Crystal record: HgSnCO (R3m)

The starting structure is that of InP (F-43m), with P replaced by equal parts of C and O and In replaced by equal parts of Hg and Sn in one ordered arrangement.

The DFT code relaxed the cell in PBE, with the DFT code's soft PAW datasets, plane waves to 420 eV, Gaussian smearing of 0.02 eV. That geometry also served for the hybrid r2SCANh. A copy was also relaxed with the machine-learned potential SevenNet-0.

Computing times, on virtual CPUs of a shared Intel Xeon (Granite Rapids) server
Method | k-points | One run
PBE | 9×9×9 | 56 s on 1 CPU
r2SCAN | 9×9×9 | 29 s on 1 CPU
r2SCANh | 5×5×5 | 3.1 min on 1 CPU
SevenNet-0 | n/a | under 1 s on 1 CPU
One run is the wall time to compute the 4-atom cell from scratch, at fixed geometry with those k-points, plus any analysis of its bands, orbitals and charges, which differs between methods.

Spin-orbit coupling is left out of the properties listed below, though the crystal holds Hg. The formation energy's elemental references include diamond-cubic C.

The crystal is trigonal (R3m). Its primitive cell in extended XYZ format, in Å:
4
Lattice="3.618 0 0 -1.809 -3.1333 0 0 2.0888 -6.0655" pbc="T T T"
C 1.809 1.044 -5.413
O 0 0 -2.005
Sn 1.809 -1.044 -6.034
Hg 1.809 1.044 -3.229

Sn has 3 C at 2.18 and 1 O at 2.04 Å; Hg has 1 C at 2.18 and 3 O at 2.42 Å.

At 0 K, PBE finds no imaginary vibration at the zone centre. In PBE it is unstable against its elements.

Property | PBE | r2SCANh | SevenNet-0
Band gap (eV) | 0.00 | 0.25 | n/a
Formation energy (eV/atom) | 0.127 | n/a | 0.194
Volume per atom (Å³) | 17.19 | n/a | 16.97
Bulk modulus (GPa) | 98 | n/a | 109
Shear modulus (GPa) | 46 | n/a | 40
Debye temperature from elasticity (K) | 300 | n/a | 282
Highest TO phonon at Γ (cm⁻¹) | 566 | n/a | 630

It has no band gap in PBE.